Relaxed structures: Pb5Ge3O11

In Pb5Ge3O11, one Pb atom in 15 (site 7 of 9) was replaced by Sb or Bi. All runs used one cell of 57 atoms, in which the atoms and the lattice relaxed.

Pb5Ge3O11 (P3), relaxed in r2SCAN (our DFT code):
{"group": "P3", "cell": {"a": 10.283, "c": 10.726}, "sites": [["Ge", "3d", 0.0057, 0.3888, 0.8434], ["Ge", "3d", 0.022, 0.3978, 0.1467], ["Ge", "3d", 0.3921, 0.3863, 0.5064], ["O", "3d", 0.066, 0.3562, 0.9933], ["O", "3d", 0.0853, 0.5839, 0.8313], ["O", "3d", 0.0874, 0.3243, 0.7343], ["O", "3d", 0.0956, 0.3286, 0.2573], ["O", "3d", 0.1252, 0.5973, 0.1486], ["O", "3d", 0.1919, 0.7065, 0.5053], ["O", "3d", 0.3107, 0.2395, 0.6169], ["O", "3d", 0.3796, 0.2958, 0.3651], ["O", "3d", 0.4747, 0.1892, 0.8344], ["O", "3d", 0.4981, 0.1685, 0.1637], ["O", "3d", 0.4983, 0.0812, 0.5423], ["Pb", "1b", "1/3", "2/3", 0.3412], ["Pb", "1b", "1/3", "2/3", 0.665], ["Pb", "1b", "1/3", "2/3", 0.9994], ["Pb", "1c", "2/3", "1/3", 0.0013], ["Pb", "1c", "2/3", "1/3", 0.3234], ["Pb", "1c", "2/3", "1/3", 0.6739], ["Pb", "3d", 0.0034, 0.7301, 0.1843], ["Pb", "3d", 0.006, 0.2607, 0.5226], ["Pb", "3d", 0.2587, 0.2531, 0.8176]]}

Pb5Ge3O11 (P3), relaxed in PBEsol (our DFT code):
{"group": "P3", "cell": {"a": 10.246, "c": 10.694}, "sites": [["Ge", "3d", 0.0076, 0.3882, 0.8433], ["Ge", "3d", 0.0224, 0.3935, 0.1475], ["Ge", "3d", 0.391, 0.3832, 0.5064], ["O", "3d", 0.0712, 0.355, 0.9932], ["O", "3d", 0.0877, 0.3212, 0.7331], ["O", "3d", 0.0916, 0.5858, 0.8316], ["O", "3d", 0.0934, 0.3198, 0.2584], ["O", "3d", 0.1256, 0.5947, 0.1527], ["O", "3d", 0.1914, 0.7072, 0.503], ["O", "3d", 0.3054, 0.2345, 0.617], ["O", "3d", 0.3817, 0.2898, 0.3656], ["O", "3d", 0.4745, 0.1891, 0.8362], ["O", "3d", 0.494, 0.1705, 0.1623], ["O", "3d", 0.5023, 0.0857, 0.5442], ["Pb", "1b", "1/3", "2/3", 0.3372], ["Pb", "1b", "1/3", "2/3", 0.6635], ["Pb", "1b", "1/3", "2/3", 0.9974], ["Pb", "1c", "2/3", "1/3", 0.0006], ["Pb", "1c", "2/3", "1/3", 0.3247], ["Pb", "1c", "2/3", "1/3", 0.6725], ["Pb", "3d", 0.0063, 0.2618, 0.5197], ["Pb", "3d", 0.2594, 0.254, 0.8191], ["Pb", "3d", 0.2752, 0.2735, 0.1828]]}

Pb5Ge3O11 (P3), relaxed in r2SCAN+rVV10 (our DFT code):
{"group": "P3", "cell": {"a": 10.173, "c": 10.63}, "sites": [["Ge", "3d", 0.0067, 0.3892, 0.8435], ["Ge", "3d", 0.0207, 0.397, 0.148], ["Ge", "3d", 0.3921, 0.3859, 0.5059], ["O", "3d", 0.0677, 0.3545, 0.9943], ["O", "3d", 0.0861, 0.5864, 0.8347], ["O", "3d", 0.0902, 0.3268, 0.7324], ["O", "3d", 0.0969, 0.3314, 0.2617], ["O", "3d", 0.1197, 0.5981, 0.1477], ["O", "3d", 0.1933, 0.709, 0.5037], ["O", "3d", 0.3133, 0.2399, 0.6192], ["O", "3d", 0.3766, 0.2893, 0.3656], ["O", "3d", 0.4741, 0.19, 0.8344], ["O", "3d", 0.493, 0.1731, 0.1646], ["O", "3d", 0.4956, 0.0811, 0.5379], ["Pb", "1b", "1/3", "2/3", 0.338], ["Pb", "1b", "1/3", "2/3", 0.6648], ["Pb", "1b", "1/3", "2/3", 0.9965], ["Pb", "1c", "2/3", "1/3", 0.0015], ["Pb", "1c", "2/3", "1/3", 0.3273], ["Pb", "1c", "2/3", "1/3", 0.672], ["Pb", "3d", 0.007, 0.2568, 0.5174], ["Pb", "3d", 0.2549, 0.2487, 0.8201], ["Pb", "3d", 0.2656, 0.2655, 0.1834]]}

Sb substituting for Pb (site 7 of 9) in Pb5Ge3O11 (P3), 1 in 15, spin-polarized, relaxed in r2SCAN (our DFT code):
{"group": "P3", "cell": {"a": 10.269, "c": 10.683}, "sites": [["Ge", "3d", 0.0032, 0.3847, 0.1599], ["Ge", "3d", 0.0248, 0.4087, 0.857], ["Ge", "3d", 0.3958, 0.3912, 0.4892], ["O", "3d", 0.0622, 0.3537, 0.0083], ["O", "3d", 0.0803, 0.3115, 0.2659], ["O", "3d", 0.0853, 0.58, 0.1752], ["O", "3d", 0.1055, 0.354, 0.7393], ["O", "3d", 0.1313, 0.6076, 0.8635], ["O", "3d", 0.1962, 0.7007, 0.4852], ["O", "3d", 0.3091, 0.2411, 0.3819], ["O", "3d", 0.3777, 0.3059, 0.6336], ["O", "3d", 0.4753, 0.1921, 0.1677], ["O", "3d", 0.494, 0.0792, 0.4525], ["O", "3d", 0.4995, 0.1666, 0.8359], ["Pb", "1b", "1/3", "2/3", 0.031], ["Pb", "1b", "1/3", "2/3", 0.7067], ["Pb", "1c", "2/3", "1/3", 0.3255], ["Pb", "1c", "2/3", "1/3", 0.6798], ["Pb", "1c", "2/3", "1/3", 0.9973], ["Pb", "3d", 0.009, 0.7537, 0.8095], ["Pb", "3d", 0.2519, 0.0023, 0.4762], ["Pb", "3d", 0.2607, 0.2554, 0.1763], ["Sb", "1b", "1/3", "2/3", 0.3729]]}

Sb substituting for Pb (site 7 of 9) in Pb5Ge3O11 (P3), 1 in 15, spin-polarized, relaxed in PBEsol (our DFT code):
{"group": "P3", "cell": {"a": 10.237, "c": 10.616}, "sites": [["Ge", "3d", 0.0075, 0.3863, 0.1609], ["Ge", "3d", 0.0232, 0.3995, 0.8547], ["Ge", "3d", 0.3958, 0.3896, 0.4893], ["O", "3d", 0.068, 0.3526, 0.0084], ["O", "3d", 0.0808, 0.3073, 0.2674], ["O", "3d", 0.0977, 0.5841, 0.1789], ["O", "3d", 0.1046, 0.3423, 0.7375], ["O", "3d", 0.1255, 0.6008, 0.8566], ["O", "3d", 0.1962, 0.7009, 0.4888], ["O", "3d", 0.3078, 0.2388, 0.3807], ["O", "3d", 0.3793, 0.298, 0.6326], ["O", "3d", 0.4775, 0.1893, 0.1661], ["O", "3d", 0.4918, 0.1706, 0.8353], ["O", "3d", 0.4955, 0.0832, 0.4534], ["Pb", "1b", "1/3", "2/3", 0.0311], ["Pb", "1b", "1/3", "2/3", 0.7013], ["Pb", "1c", "2/3", "1/3", 0.3267], ["Pb", "1c", "2/3", "1/3", 0.6766], ["Pb", "1c", "2/3", "1/3", 0.9987], ["Pb", "3d", 0.0023, 0.7373, 0.8165], ["Pb", "3d", 0.2513, 0.0025, 0.479], ["Pb", "3d", 0.2597, 0.255, 0.1741], ["Sb", "1b", "1/3", "2/3", 0.3694]]}

Sb substituting for Pb (site 7 of 9) in Pb5Ge3O11 (P3), 1 in 15, spin-polarized, relaxed in r2SCAN+rVV10 (our DFT code):
{"group": "P3", "cell": {"a": 10.168, "c": 10.557}, "sites": [["Ge", "3d", 0.004, 0.3856, 0.1609], ["Ge", "3d", 0.0238, 0.4068, 0.8552], ["Ge", "3d", 0.3958, 0.3906, 0.4892], ["O", "3d", 0.0643, 0.3532, 0.008], ["O", "3d", 0.0828, 0.3134, 0.2684], ["O", "3d", 0.0855, 0.5825, 0.176], ["O", "3d", 0.1077, 0.3549, 0.7358], ["O", "3d", 0.1264, 0.6071, 0.863], ["O", "3d", 0.1973, 0.7021, 0.4862], ["O", "3d", 0.3098, 0.2398, 0.3804], ["O", "3d", 0.3768, 0.3011, 0.634], ["O", "3d", 0.4749, 0.1931, 0.1672], ["O", "3d", 0.4917, 0.0795, 0.4556], ["O", "3d", 0.4934, 0.1701, 0.8337], ["Pb", "1b", "1/3", "2/3", 0.0296], ["Pb", "1b", "1/3", "2/3", 0.7026], ["Pb", "1c", "2/3", "1/3", 0.3273], ["Pb", "1c", "2/3", "1/3", 0.6743], ["Pb", "1c", "2/3", "1/3", 0.9963], ["Pb", "3d", 0.0049, 0.754, 0.8126], ["Pb", "3d", 0.247, 0.0007, 0.4817], ["Pb", "3d", 0.2562, 0.2503, 0.1736], ["Sb", "1b", "1/3", "2/3", 0.3695]]}

Sb substituting for Pb (site 7 of 9) in Pb5Ge3O11 (P3), 1 in 15, spin-polarized, relaxed in LDA (SIESTA) (doubtful):
{"group": "P3", "cell": {"a": 10.032, "c": 10.496}, "sites": [["Ge", "3d", 0.0186, 0.3964, 0.8489], ["Ge", "3d", 0.0189, 0.3892, 0.1588], ["Ge", "3d", 0.3932, 0.3845, 0.4937], ["O", "3d", 0.0808, 0.3561, 0.0025], ["O", "3d", 0.0833, 0.3019, 0.2689], ["O", "3d", 0.1058, 0.3454, 0.7271], ["O", "3d", 0.1097, 0.6003, 0.8501], ["O", "3d", 0.1184, 0.5928, 0.1821], ["O", "3d", 0.1973, 0.707, 0.4899], ["O", "3d", 0.3412, 0.2557, 0.6242], ["O", "3d", 0.3442, 0.2485, 0.3694], ["O", "3d", 0.4737, 0.1823, 0.8346], ["O", "3d", 0.4833, 0.1813, 0.1615], ["O", "3d", 0.5015, 0.0973, 0.4964], ["Pb", "1b", "1/3", "2/3", 0.0128], ["Pb", "1b", "1/3", "2/3", 0.6845], ["Pb", "1c", "2/3", "1/3", 0.3317], ["Pb", "1c", "2/3", "1/3", 0.6652], ["Pb", "1c", "2/3", "1/3", 0.9966], ["Pb", "3d", 0.2453, 0.0042, 0.4999], ["Pb", "3d", 0.2493, 0.2437, 0.8225], ["Pb", "3d", 0.2633, 0.252, 0.1702], ["Sb", "1b", "1/3", "2/3", 0.351]]}

Bi substituting for Pb (site 7 of 9) in Pb5Ge3O11 (P3), 1 in 15, spin-polarized, relaxed in r2SCAN (our DFT code):
{"group": "P3", "cell": {"a": 10.274, "c": 10.59}, "sites": [["Bi", "1b", "1/3", "2/3", 0.3467], ["Ge", "3d", 0.0123, 0.3946, 0.844], ["Ge", "3d", 0.0237, 0.4003, 0.1542], ["Ge", "3d", 0.3947, 0.3865, 0.4994], ["O", "3d", 0.0718, 0.3651, 0.9979], ["O", "3d", 0.0916, 0.3283, 0.7329], ["O", "3d", 0.0929, 0.3232, 0.2633], ["O", "3d", 0.0999, 0.5911, 0.8292], ["O", "3d", 0.1313, 0.5994, 0.1697], ["O", "3d", 0.1898, 0.6982, 0.4924], ["O", "3d", 0.3216, 0.2496, 0.6195], ["O", "3d", 0.3627, 0.2719, 0.3671], ["O", "3d", 0.4795, 0.182, 0.8335], ["O", "3d", 0.498, 0.0864, 0.5212], ["O", "3d", 0.5003, 0.1661, 0.167], ["Pb", "1b", "1/3", "2/3", 0.0059], ["Pb", "1b", "1/3", "2/3", 0.6757], ["Pb", "1c", "2/3", "1/3", 0.0021], ["Pb", "1c", "2/3", "1/3", 0.3272], ["Pb", "1c", "2/3", "1/3", 0.6751], ["Pb", "3d", 0.0015, 0.7376, 0.1807], ["Pb", "3d", 0.2543, 0.2534, 0.8197], ["Pb", "3d", 0.2549, 0.0069, 0.5121]]}

Bi substituting for Pb (site 7 of 9) in Pb5Ge3O11 (P3), 1 in 15, spin-polarized, relaxed in PBEsol (our DFT code):
{"group": "P3", "cell": {"a": 10.232, "c": 10.584}, "sites": [["Bi", "1b", "1/3", "2/3", 0.3396], ["Ge", "3d", 0.0137, 0.3933, 0.844], ["Ge", "3d", 0.025, 0.394, 0.1545], ["Ge", "3d", 0.3928, 0.383, 0.5001], ["O", "3d", 0.0779, 0.3638, 0.9972], ["O", "3d", 0.0905, 0.3095, 0.2616], ["O", "3d", 0.0907, 0.3242, 0.7316], ["O", "3d", 0.1044, 0.5922, 0.8307], ["O", "3d", 0.1328, 0.5949, 0.1753], ["O", "3d", 0.1898, 0.701, 0.4916], ["O", "3d", 0.3155, 0.2431, 0.6194], ["O", "3d", 0.3662, 0.2683, 0.3672], ["O", "3d", 0.4783, 0.1827, 0.8358], ["O", "3d", 0.4968, 0.1664, 0.1655], ["O", "3d", 0.5028, 0.0912, 0.5251], ["Pb", "1b", "1/3", "2/3", 0.6697], ["Pb", "1b", "1/3", "2/3", 0.9989], ["Pb", "1c", "2/3", "1/3", 0.0013], ["Pb", "1c", "2/3", "1/3", 0.3288], ["Pb", "1c", "2/3", "1/3", 0.6735], ["Pb", "3d", 0.2556, 0.0045, 0.5116], ["Pb", "3d", 0.2557, 0.2533, 0.8214], ["Pb", "3d", 0.2745, 0.2692, 0.178]]}

Bi substituting for Pb (site 7 of 9) in Pb5Ge3O11 (P3), 1 in 15, spin-polarized, relaxed in r2SCAN+rVV10 (our DFT code):
{"group": "P3", "cell": {"a": 10.165, "c": 10.507}, "sites": [["Bi", "1b", "1/3", "2/3", 0.3417], ["Ge", "3d", 0.0117, 0.3939, 0.8442], ["Ge", "3d", 0.0234, 0.4004, 0.1547], ["Ge", "3d", 0.3945, 0.3861, 0.4994], ["O", "3d", 0.0723, 0.3618, 0.9985], ["O", "3d", 0.0953, 0.3331, 0.7308], ["O", "3d", 0.0959, 0.3277, 0.2673], ["O", "3d", 0.0962, 0.5922, 0.8348], ["O", "3d", 0.1286, 0.6013, 0.1681], ["O", "3d", 0.1915, 0.7004, 0.4923], ["O", "3d", 0.3231, 0.2493, 0.6212], ["O", "3d", 0.3609, 0.2684, 0.3671], ["O", "3d", 0.4764, 0.1846, 0.8335], ["O", "3d", 0.4959, 0.0862, 0.5187], ["O", "3d", 0.4959, 0.1695, 0.1674], ["Pb", "1b", "1/3", "2/3", 0.001], ["Pb", "1b", "1/3", "2/3", 0.6723], ["Pb", "1c", "2/3", "1/3", 0.0025], ["Pb", "1c", "2/3", "1/3", 0.3302], ["Pb", "1c", "2/3", "1/3", 0.673], ["Pb", "3d", 0.2497, 0.0041, 0.5084], ["Pb", "3d", 0.2509, 0.2479, 0.8218], ["Pb", "3d", 0.2574, 0.2559, 0.1794]]}

Bi substituting for Pb (site 7 of 9) in Pb5Ge3O11 (P3), 1 in 15, spin-polarized, relaxed in LDA (SIESTA) (doubtful):
{"group": "P3", "cell": {"a": 10.031, "c": 10.526}, "sites": [["Bi", "1b", "1/3", "2/3", 0.3321], ["Ge", "3d", 0.0145, 0.3933, 0.8469], ["Ge", "3d", 0.0228, 0.3957, 0.1545], ["Ge", "3d", 0.3917, 0.3801, 0.4987], ["O", "3d", 0.0813, 0.3569, 0.9998], ["O", "3d", 0.1012, 0.3394, 0.7275], ["O", "3d", 0.1021, 0.3329, 0.2733], ["O", "3d", 0.1023, 0.5966, 0.8439], ["O", "3d", 0.1233, 0.6008, 0.1689], ["O", "3d", 0.1925, 0.7038, 0.4925], ["O", "3d", 0.3259, 0.2435, 0.624], ["O", "3d", 0.3543, 0.2526, 0.3692], ["O", "3d", 0.4717, 0.1867, 0.8381], ["O", "3d", 0.4811, 0.1773, 0.1626], ["O", "3d", 0.507, 0.1017, 0.5105], ["Pb", "1b", "1/3", "2/3", 0.6715], ["Pb", "1b", "1/3", "2/3", 0.9964], ["Pb", "1c", "2/3", "1/3", 0.0005], ["Pb", "1c", "2/3", "1/3", 0.3344], ["Pb", "1c", "2/3", "1/3", 0.6687], ["Pb", "3d", 0.0004, 0.2486, 0.5024], ["Pb", "3d", 0.2479, 0.2421, 0.8249], ["Pb", "3d", 0.257, 0.2474, 0.1758]]}
